Relaxed structures: YHf5N6

Films of YHf5N6 with (010) faces were cut to different thicknesses. Each has the bulk's composition, and bare surfaces. Indices refer to the conventional cell of the ordered crystal (C2/m). On the cubic axes of the simpler crystal in which Y and Hf aren't told apart, (010) is of the type {110}. The in-plane lattice was held at the bulk's, and all atoms relaxed.

YHf5N6 (C2/m), relaxed in PBEsol:
{"group": "C2/m", "cell": {"a": 5.571, "b": 9.646, "c": 5.581, "beta": 109.53}, "sites": [["Hf", "2d", 0, 0.5, 0.5], ["Hf", "4g", 0, 0.3333, 0], ["Hf", "4h", 0, 0.1653, 0.5], ["N", "4i", 0.2415, 0.5, 0.2543], ["N", "8j", 0.2424, 0.3285, 0.7417], ["Y", "2a", 0, 0, 0]]}

The (010) surface of YHf5N6 (C2/m), 4.8 Å film, relaxed in r2SCAN:
12
Lattice="5.6136 -0.0003 0 -1.8735 5.2815 0 0 0 16.308" pbc="T T F"
Hf 0 0 6.621
N 3.696 1.256 6.578
Hf 1.87 2.641 6.621
N 0.044 4.026 6.578
Hf 2.807 0 8.154
N 0.993 1.281 8.154
Y -0.937 2.641 8.154
N 2.748 4 8.154
Hf 0 0 9.687
N 3.696 1.256 9.73
Hf 1.87 2.641 9.687
N 0.044 4.026 9.73

The (010) surface of YHf5N6 (C2/m), 4.8 Å film, relaxed in PBEsol:
12
Lattice="5.5807 0 0 -1.8623 5.2506 0 0 0 16.308" pbc="T T F"
Hf 0 0 6.645
N 3.676 1.251 6.571
Hf 1.859 2.625 6.644
N 0.042 3.999 6.571
Hf 2.79 0 8.154
N 0.981 1.277 8.154
Y -0.931 2.625 8.154
N 2.738 3.973 8.154
Hf 0 0 9.663
N 3.676 1.251 9.738
Hf 1.859 2.625 9.664
N 0.042 3.999 9.738

The (010) surface of YHf5N6 (C2/m), 9.6 Å film, relaxed in r2SCAN:
24
Lattice="5.6136 -0.0003 0 -1.8735 5.2815 0 0 0 21.1313" pbc="T T F"
Hf 0 0 6.597
N 3.694 1.251 6.568
Hf 1.87 2.641 6.597
N 0.046 4.03 6.568
Hf 2.807 0 7.999
N 0.992 1.275 8.129
Y -0.937 2.641 8.057
N 2.748 4.006 8.129
Hf 0 0 9.727
Hf 1.87 2.641 9.73
N 3.719 1.285 9.815
N 0.021 3.996 9.815
N 0.958 1.356 11.316
N 2.782 3.926 11.316
Hf 2.807 0 11.402
Hf -0.937 2.641 11.404
N 3.685 1.366 13.002
N 0.055 3.916 13.002
Y 0 0 13.075
Hf 1.87 2.641 13.133
Hf 2.807 0 14.534
Hf -0.937 2.641 14.534
N 0.983 1.39 14.563
N 2.757 3.892 14.563

The (010) surface of YHf5N6 (C2/m), 9.6 Å film, relaxed in PBEsol:
24
Lattice="5.5807 0 0 -1.8623 5.2506 0 0 0 21.1313" pbc="T T F"
N 3.676 1.248 6.571
N 0.043 4.003 6.571
Hf 0 0 6.656
Hf 1.859 2.625 6.656
Hf 2.79 0 8.038
N 0.979 1.272 8.132
Y -0.931 2.625 8.085
N 2.739 3.978 8.132
Hf 0 0 9.737
Hf 1.859 2.625 9.734
N 3.695 1.277 9.815
N 0.023 3.974 9.815
N 0.954 1.349 11.316
N 2.764 3.902 11.316
Hf 2.79 0 11.398
Hf -0.931 2.625 11.395
Y 0 0 13.046
N 3.67 1.353 12.999
N 0.048 3.898 12.999
Hf 1.859 2.625 13.093
Hf 2.79 0 14.475
Hf -0.931 2.625 14.475
N 0.974 1.378 14.56
N 2.745 3.873 14.56

The (010) surface of YHf5N6 (C2/m), 14.5 Å film, relaxed in r2SCAN:
36
Lattice="5.6136 -0.0003 0 -1.8735 5.2815 0 0 0 25.9545" pbc="T T F"
Hf 0 0 6.564
N 3.693 1.252 6.574
Hf 1.87 2.641 6.562
N 0.047 4.029 6.574
Hf 2.807 0 7.99
Y -0.937 2.641 8.048
N 0.992 1.274 8.106
N 2.748 4.007 8.106
Hf 0 0 9.725
Hf 1.87 2.641 9.717
N 3.715 1.287 9.803
N 0.026 3.995 9.803
N 0.968 1.365 11.313
N 2.773 3.916 11.313
Hf 2.807 0 11.378
Hf -0.937 2.641 11.377
Y 0 0 12.977
N 3.701 1.363 12.977
Hf 1.87 2.641 12.977
N 0.039 3.918 12.977
Hf 2.807 0 14.577
N 0.968 1.365 14.641
Hf -0.937 2.641 14.578
N 2.773 3.916 14.641
Hf 0 0 16.23
N 3.715 1.287 16.152
Hf 1.87 2.641 16.238
N 0.026 3.995 16.152
N 0.992 1.274 17.849
N 2.748 4.007 17.849
Y -0.937 2.641 17.907
Hf 2.807 0 17.964
Hf 0 0 19.39
N 3.693 1.252 19.381
Hf 1.87 2.641 19.393
N 0.047 4.029 19.381

The (010) surface of YHf5N6 (C2/m), 14.5 Å film, relaxed in PBEsol:
36
Lattice="5.5807 0 0 -1.8623 5.2506 0 0 0 25.9545" pbc="T T F"
N 3.676 1.248 6.585
N 0.042 4.002 6.585
Hf 0 0 6.664
Hf 1.859 2.625 6.663
Hf 2.79 0 8.044
N 0.98 1.274 8.118
Y -0.931 2.625 8.091
N 2.739 3.977 8.118
Hf 0 0 9.748
Hf 1.859 2.625 9.738
N 3.693 1.279 9.821
N 0.026 3.972 9.821
N 0.96 1.355 11.327
N 2.758 3.896 11.327
Hf 2.79 0 11.391
Hf -0.931 2.625 11.385
Y 0 0 12.977
N 3.681 1.354 12.977
Hf 1.859 2.625 12.977
N 0.038 3.896 12.977
Hf 2.79 0 14.564
N 0.96 1.355 14.628
Hf -0.931 2.625 14.569
N 2.758 3.896 14.628
N 3.693 1.279 16.134
N 0.026 3.972 16.134
Hf 0 0 16.206
Hf 1.859 2.625 16.216
N 0.98 1.274 17.836
N 2.739 3.977 17.836
Hf 2.79 0 17.91
Y -0.931 2.625 17.863
Hf 0 0 19.291
Hf 1.859 2.625 19.291
N 3.676 1.248 19.369
N 0.042 4.002 19.369
